Relaxed structures: Sc4HfAl2

Films of Sc4HfAl2 with (10-11) faces were cut to different thicknesses. Each has the bulk's composition, and bare surfaces. Indices refer to the conventional cell of the ordered crystal (R-3m). The in-plane lattice was held at the bulk's, and all atoms relaxed.

Sc4HfAl2 (R-3m), relaxed in PBEsol:
{"group": "R-3m", "cell": {"a": 4.817, "c": 21.778}, "sites": [["Al", "6c", 0, 0, 0.2717], ["Hf", "3a", 0, 0, 0], ["Sc", "6c", 0, 0, 0.135], ["Sc", "6c", 0, 0, 0.4075]]}

The (10-11) surface of Sc4HfAl2 (R-3m), 4.1 Å film, relaxed in r2SCAN:
7
Lattice="4.8612 0 0 -2.4306 7.459 0 0 0 16.3387" pbc="T T F"
Sc 2.431 5.293 6.531
Al 0 0.706 7.072
Sc 2.431 2.051 7.966
Hf 0 6.667 8.169
Sc 0 3.823 8.373
Al 2.431 5.168 9.266
Sc 0 0.581 9.808

The (10-11) surface of Sc4HfAl2 (R-3m), 4.1 Å film, relaxed in PBEsol:
7
Lattice="4.8171 0 0 -2.4085 7.3919 0 0 0 16.3387" pbc="T T F"
Sc 2.409 5.253 6.597
Al 0 0.752 7.053
Sc 2.409 2.06 7.957
Hf 0 6.607 8.169
Sc 0 3.762 8.382
Al 2.409 5.07 9.286
Sc 0 0.569 9.742

The (10-11) surface of Sc4HfAl2 (R-3m), 8.2 Å film, relaxed in r2SCAN:
14
Lattice="4.8612 0 0 -2.4306 7.459 0 0 0 20.4362" pbc="T T F"
Sc 2.431 7.111 6.426
Sc 0 4.753 7.013
Al 0 1.902 7.879
Sc 2.431 2.823 8.644
Hf 0 7.242 8.591
Al 2.431 5.633 8.784
Sc 0 4.364 10.003
Sc 0 0.718 10.433
Al 0 6.908 11.653
Sc 2.431 2.259 11.792
Hf 2.431 5.299 11.845
Al 0 3.18 12.558
Sc 0 0.329 13.423
Sc 0 5.43 14.01

The (10-11) surface of Sc4HfAl2 (R-3m), 8.2 Å film, relaxed in PBEsol:
14
Lattice="4.8171 0 0 -2.4085 7.3919 0 0 0 20.4362" pbc="T T F"
Sc 2.409 6.978 6.45
Sc 0 4.68 7.042
Al 0 1.845 7.868
Hf 0 7.167 8.59
Sc 2.409 2.791 8.653
Al 2.409 5.578 8.827
Sc 0 4.318 10.013
Sc 0 0.719 10.423
Al 0 6.851 11.609
Sc 2.409 2.246 11.784
Hf 2.409 5.261 11.846
Al 0 3.192 12.568
Sc 0 0.357 13.394
Sc 0 5.45 13.986

The (10-11) surface of Sc4HfAl2 (R-3m), 12.3 Å film, relaxed in r2SCAN:
21
Lattice="4.8612 0 0 -2.4306 7.459 0 0 0 24.5338" pbc="T T F"
Sc 2.431 5.487 6.442
Al 0 0.774 7.136
Sc 0 3.785 7.791
Sc 2.431 2.107 8.167
Hf 0 6.629 8.308
Al 2.431 5.038 9.237
Sc 0 0.756 9.917
Sc 0 4.508 10.645
Al 0 7.372 11.144
Sc 2.431 2.816 11.379
Hf 2.431 5.875 12.267
Sc 0 1.474 13.155
Al 0 4.377 13.39
Sc 0 7.241 13.889
Sc 2.431 3.534 14.617
Al 2.431 6.711 15.297
Hf 0 5.12 16.225
Sc 0 2.183 16.367
Sc 2.431 0.505 16.743
Al 2.431 3.516 17.398
Sc 2.431 6.262 18.092

The (10-11) surface of Sc4HfAl2 (R-3m), 12.3 Å film, relaxed in PBEsol:
21
Lattice="4.8171 0 0 -2.4085 7.3919 0 0 0 24.5338" pbc="T T F"
Sc 2.409 5.422 6.503
Al 0 0.767 7.168
Sc 0 3.751 7.834
Sc 2.409 2.095 8.206
Hf 0 6.576 8.333
Al 2.409 5.012 9.274
Sc 0 0.771 9.933
Sc 0 4.48 10.663
Al 0 7.309 11.149
Sc 2.409 2.787 11.39
Hf 2.409 5.822 12.267
Sc 0 1.465 13.144
Al 0 4.335 13.385
Sc 0 7.164 13.871
Sc 2.409 3.481 14.601
Al 2.409 6.632 15.26
Hf 0 5.067 16.2
Sc 0 2.157 16.327
Sc 2.409 0.501 16.699
Al 2.409 3.484 17.366
Sc 2.409 6.222 18.031
